Ge2Sn3S7Se3 (P3m1)

Ge2Sn3S7Se3 was modelled from Ti2Sn3S7Se3 (P3m1; itself made from SnS2 by substitution) by replacing Ti by Ge.

The geometry is from rVV10 (our DFT code, 420 eV cutoff) under symmetry constraints. Values from the hybrid HSE06+D3(BJ) (our DFT code) and r2SCAN+D3(BJ) (our DFT code) follow a separate relaxation.

Computing times, on virtual CPUs of a shared AMD EPYC server
Method | k-points | One run
rVV10 (our DFT code) | 11×11×1 | 68 s on 1 CPU
r2SCAN+D3(BJ) (our DFT code) | 11×11×1 | 71 s on 1 CPU
TASK (VASP) | 11×11×1 | not given
HSE06+D3(BJ) (our DFT code) | 10×10×1 | 57 s on 8 CPUs
One run is the wall time to compute the 15-atom cell from scratch, at fixed geometry with those k-points, plus any analysis of its bands, orbitals and charges, which differs between methods.

The formation energy's elemental references include the S8 molecule. HSE06+D3(BJ) (our DFT code): In tests on layered crystals, this functional made a layer's own lattice about 1% too small, and put the layers about 3% too close. The geometry comes from the rVV10 functional, which tends to make lattice constants too large, by up to about 3%.

Trigonal, P3m1 (No. 156), with a = 3.711 Å, c = 29.265 Å
S 1b (1/3, 2/3, 0.2527), 1c (2/3, 1/3, 0.3508), 1b (1/3, 2/3, 0.4533), 1c (2/3, 1/3, 0.5518), 1b (1/3, 2/3, 0.6544), 1b (1/3, 2/3, 0.8545), 1c (2/3, 1/3, 0.9410)
Ge 1a (0, 0, 0.9879), 1a (0, 0, 0.8075)
Se 1b (1/3, 2/3, 0.0397), 1c (2/3, 1/3, 0.1440), 1c (2/3, 1/3, 0.7559)
Sn 1a (0, 0, 0.2012), 1a (0, 0, 0.4021), 1a (0, 0, 0.6030)

At 0 K, rVV10 finds no imaginary vibration at the zone centre.

Band gap (eV): rVV10 gives 0.10, HSE06+D3(BJ) gives 0.85, r2SCAN+D3(BJ) gives 0.42
Formation energy (eV/atom): rVV10 gives −0.330, HSE06+D3(BJ) gives −0.450, r2SCAN+D3(BJ) gives −0.423
Volume per atom (Å³): rVV10 gives 23.27, HSE06+D3(BJ) gives 21.37, r2SCAN+D3(BJ) gives 22.63
Bulk modulus (GPa): rVV10 gives 37, r2SCAN+D3(BJ) gives 36